Crystal record: Au4Ag3In2 (C2/m)

The starting structure is a calculated one from the Alexandria database (agm003332779).

How was it computed?
r2SCAN: meta-GGA DFT (our DFT code), gave the structure
PBEsol: plane-wave DFT (our DFT code), relaxed for itself
SevenNet-l3i5: machine-learned potential, relaxed for itself
OFR2: meta-GGA DFT (VASP), relaxed for itself

Computing times, on virtual CPUs of a shared AMD EPYC server
Method | k-points | One run
r2SCAN (our DFT code) | 9×9×4 | 2 min on 1 CPU
PBEsol (our DFT code) | 9×9×4 | 88 s on 1 CPU
r2SCAN+rVV10 (VASP) | 9×9×4 | not given
OFR2 (VASP) | 9×9×4 | not given
HSE06 (our DFT code) | 9×9×4 | 60 s on 12 CPUs
SevenNet-l3i5 | n/a | under 1 s on 1 CPU
One run is the wall time to compute the 9-atom cell from scratch, at fixed geometry with those k-points, plus any analysis of its bands, orbitals and charges, which differs between methods.

OFR2 is an orbital-free form of r2SCAN, made for metals, which takes the density's Laplacian in place of the kinetic energy density. The density of states is a broadened average over interpolated bands, and can be 20% or more from the value at the Fermi level itself.

Where are the atoms?
The crystal is monoclinic (C2/m). Its primitive cell in POSCAR format:
Au4Ag3In2
1.0
4.4993 -2.1319 0.1081
4.4993 2.1319 0.1081
-2.3654 0 8.5176
Ag In Au
3 2 4
Direct
0 0 0
0.3348 0.3348 0.4462
0.6652 0.6652 0.5538
0.3306 0.3306 0.777
0.6694 0.6694 0.223
0.0032 0.0032 0.3362
0.9968 0.9968 0.6638
0.3351 0.3351 0.1103
0.6649 0.6649 0.8897

What is known of its stability?
At 0 K, PBEsol finds no imaginary vibration at the zone centre, though SevenNet-l3i5 finds almost no stiffness against one strain.

What does the calculation predict?
Property | r2SCAN | PBEsol | SevenNet-l3i5 | OFR2
Formation energy (eV/atom) | −0.135 | −0.130 | −0.127 | −0.131
Volume per atom (Å³) | 18.28 | 17.69 | 18.93 | 17.82
Bulk modulus (GPa) | 112 | 127 | n/a | n/a
Density of states within 0.4 eV of E_F (states/eV per atom) | 0.29 | 0.30 | n/a | 0.30
Shear modulus (GPa) | 14 | n/a | n/a | n/a
Debye temperature from elasticity (K) | 133 | n/a | n/a | n/a

It has no band gap in r2SCAN. It has none in HSE06 either.